Trigonal Li2CdGeBr6 from first principles

Li2CdGeBr6 was derived from Na2CdSnBr6 (R3) by replacing Na by Li, then replacing Sn by Ge.

We optimised the atoms and lattice with plane-wave r2SCAN in our DFT code, keeping the symmetry. We then ran the hybrid HSE06 (VASP) on the result. For comparison we relaxed it with PBEsol (our DFT code).

Computing times, on virtual CPUs of a shared AMD EPYC server
Method | k-points | One run
r2SCAN (our DFT code) | 4×4×4 | 32 s on 1 CPU
PBEsol (our DFT code) | 4×4×4 | 22 s on 1 CPU
r2SCAN+D3(BJ) (GPAW) | 4×4×4 | not given
TASK (GPAW) | 4×4×4 | not given
HISS (our DFT code) | 3×3×3 | 61 s on 1 CPU
HSE06 (VASP) | 3×3×3 | not given
One run is the wall time to compute the 10-atom cell from scratch, at fixed geometry with those k-points, plus any analysis of its bands, orbitals and charges, which differs between methods.

The formation energy's elemental references include the Br2 molecule.

The crystal is trigonal (R3). Its primitive cell in extended XYZ format, in Å:
10
Lattice="-3.452 6.3523 1.993 3.452 6.3523 1.993 0 6.3523 -3.986" pbc="T T T"
Li 0 18.98 0
Li 0 9.445 0
Br 1.051 10.841 2.063
Br -2.312 10.841 -0.121
Br 1.261 10.841 -1.942
Br -1.038 7.645 -1.906
Br 2.169 7.645 0.054
Br -1.131 7.645 1.852
Cd 0 5.805 0
Ge 0 15.36 0

Li has 6 Br at 2.70 to 2.83 Å; Cd has 6 Br at 2.74 to 2.84 Å; Ge has 6 Br at 2.77 to 2.86 Å.

Band gap (eV): r2SCAN gives 2.86, HSE06 gives 3.39, PBEsol gives 2.44
Formation energy (eV/atom): r2SCAN gives −1.262, PBEsol gives −1.154
Volume per atom (Å³): r2SCAN gives 26.22, PBEsol gives 25.32
Mean static permittivity: r2SCAN gives 23.5, PBEsol gives 17.6
Bulk modulus (GPa): PBEsol gives 29
Harmonic-mean electron mass (m_e): r2SCAN gives 0.935, PBEsol gives 1.033

In r2SCAN the gap is indirect; the valence edge is mainly Br p and Ge s; the conduction edge is mainly Cd s, Ge p and Br p.

At 0 K, r2SCAN finds no imaginary vibration at the zone centre.